Relaxed structures: CuPbF6

Shear strain was applied to CuPbF6 between [001] and [100]. The strain is the decrease of the right angle between them, in hundredths of a radian. Only the atoms relaxed in the strained cells.

CuPbF6 (P-1), +0.75% shear strain between [001] and [100], spin-polarized, relaxed in PBEsol:
{"group": "P-1", "cell": {"a": 5.36, "b": 5.378, "c": 5.599, "alpha": 61.48, "beta": 89.52, "gamma": 60.56}, "sites": [["Cu", "1a", 0, 0, 0], ["F", "2i", 0.1292, 0.1012, 0.2464], ["F", "2i", 0.239, 0.1135, 0.7648], ["F", "2i", 0.3495, 0.5139, 0.2413], ["Pb", "1f", 0.5, 0, 0.5]]}

CuPbF6 (P-1), +1.5% shear strain between [001] and [100], spin-polarized, relaxed in PBEsol:
{"group": "P-1", "cell": {"a": 5.36, "b": 5.388, "c": 5.599, "alpha": 61.29, "beta": 89.09, "gamma": 60.38}, "sites": [["Cu", "1a", 0, 0, 0], ["F", "2i", 0.132, 0.097, 0.2493], ["F", "2i", 0.2374, 0.1165, 0.7644], ["F", "2i", 0.349, 0.5143, 0.2382], ["Pb", "1f", 0.5, 0, 0.5]]}

CuPbF6 (P-1), +2.25% shear strain between [001] and [100], spin-polarized, relaxed in PBEsol:
{"group": "P-1", "cell": {"a": 5.36, "b": 5.395, "c": 5.593, "alpha": 91.62, "beta": 117.14, "gamma": 119.76}, "sites": [["Cu", "1a", 0, 0, 0], ["F", "2i", 0.0979, 0.7495, 0.2349], ["F", "2i", 0.1192, 0.8834, 0.7638], ["F", "2i", 0.4798, 0.3449, 0.2522], ["Pb", "1g", 0, 0.5, 0.5]]}
